Crystal record: TaNbCo6 (Fm-3m)

The starting structure is that of TaCo3 (Pm-3m), with 1/2 of the Ta replaced by Nb in one ordered arrangement.

How was it computed?
We optimised the atoms and lattice with plane-wave r2SCAN in VASP, keeping the symmetry. For comparison we relaxed it with PBEsol (Quantum ESPRESSO) and the machine-learned potential MACE-MPA-0.

Computing times, on virtual CPUs of a shared Intel Xeon server
Method | k-points | One run
r2SCAN (VASP) | 9×9×9 | not given
r2SCAN (GPAW) | 9×9×9 | 8.3 min on 8 CPUs
PBEsol (Quantum ESPRESSO) | 9×9×9 | not given
revTPSS (VASP) | 9×9×9 | not given
MACE-MPA-0 | n/a | under 1 s on 1 CPU
One run is the wall time to compute the 8-atom cell from scratch, at fixed geometry with those k-points, plus any analysis of its bands, orbitals and charges, which differs between methods.

The properties listed below are for a state with no moment on Co. The density of states is a broadened average over interpolated bands, and can be 20% or more from the value at the Fermi level itself. A review of the runs doubts the density of states, as the average over energy may be far from the value at the Fermi level itself, and can even change the other way.

What does the calculation predict?
Method | Formation energy (eV/atom) | Volume per atom (Å³) | Bulk modulus (GPa) | Density of states at E_F (states/eV per atom)
r2SCAN | −0.042 | 11.68 | n/a | 0.73
PBEsol | −0.212 | 11.51 | n/a | 0.93
MACE-MPA-0 | −0.194 | 12.18 | 238 | n/a

It has no band gap in r2SCAN, and the states at the Fermi level are mainly Co d.

What is known of its stability?
At 0 K, MACE-MPA-0 finds no imaginary vibration in a supercell of 64 atoms.

Where are the atoms?
The crystal is cubic (Fm-3m). Its primitive cell in JSON:
{"lattice_angstrom": [[0.0, 3.6016, 3.6016], [3.6016, 0.0, 3.6016], [3.6016, 3.6016, 0.0]], "species": ["Co", "Co", "Co", "Co", "Co", "Co", "Nb", "Ta"], "fractional": [[0.5, 0.0, 0.0], [0.0, 0.0, 0.5], [0.0, 0.5, 0.0], [0.0, 0.5, 0.5], [0.5, 0.5, 0.0], [0.5, 0.0, 0.5], [0.5, 0.5, 0.5], [0.0, 0.0, 0.0]]}